Relaxed structures: ScGaN2

In ScGaN2, one N atom in 14 was replaced by C, O or Si. All runs used one cell of 28 atoms, in which the atoms and the lattice relaxed.

C substituting for N in ScGaN2 (R-3m), 1 in 14, relaxed in LDA (VASP):
{"group": "R3", "cell": {"a": 8.202, "c": 14.606}, "sites": [["C", "3a", 0, 0, 0.7586], ["Ga", "3a", 0, 0, 0.5004], ["Ga", "9b", 0.0469, 0.2367, 0.1663], ["Ga", "9b", 0.1421, 0.7157, 0.4976], ["N", "3a", 0, 0, 0.2465], ["N", "9b", 0.0448, 0.2348, 0.4199], ["N", "9b", 0.0484, 0.2415, 0.9152], ["N", "9b", 0.1426, 0.7133, 0.2466], ["N", "9b", 0.1437, 0.7118, 0.753], ["Sc", "3a", 0, 0, 0.9984], ["Sc", "9b", 0.0474, 0.2396, 0.6669], ["Sc", "9b", 0.143, 0.7144, 0.9998]]}

O substituting for N in ScGaN2 (R-3m), 1 in 14, relaxed in LDA (VASP):
{"group": "R3", "cell": {"a": 8.129, "c": 14.745}, "sites": [["Ga", "3a", 0, 0, 0.5001], ["Ga", "9b", 0.0491, 0.8001, 0.1626], ["Ga", "9b", 0.1412, 0.4302, 0.5002], ["N", "3a", 0, 0, 0.7541], ["N", "9b", 0.0488, 0.8112, 0.42], ["N", "9b", 0.0491, 0.8084, 0.9125], ["N", "9b", 0.1426, 0.4259, 0.2458], ["N", "9b", 0.1452, 0.4319, 0.7563], ["O", "3a", 0, 0, 0.253], ["Sc", "3a", 0, 0, 0.9995], ["Sc", "9b", 0.0466, 0.8096, 0.6661], ["Sc", "9b", 0.1403, 0.4261, 0.0009]]}

Si substituting for N in ScGaN2 (R-3m), 1 in 14, spin-polarized, relaxed in LDA (VASP):
{"group": "R3", "cell": {"a": 8.387, "c": 14.825}, "sites": [["Ga", "3a", 0, 0, 0.5002], ["Ga", "9b", 0.0288, 0.2247, 0.1628], ["Ga", "9b", 0.101, 0.7257, 0.4918], ["N", "3a", 0, 0, 0.2442], ["N", "9b", 0.0388, 0.2265, 0.4207], ["N", "9b", 0.0523, 0.2578, 0.9219], ["N", "9b", 0.1433, 0.7022, 0.7515], ["N", "9b", 0.1448, 0.7106, 0.2498], ["Sc", "3a", 0, 0, 0.9876], ["Sc", "9b", 0.0429, 0.2449, 0.6634], ["Sc", "9b", 0.1461, 0.7162, 0.9967], ["Si", "3a", 0, 0, 0.7926]]}
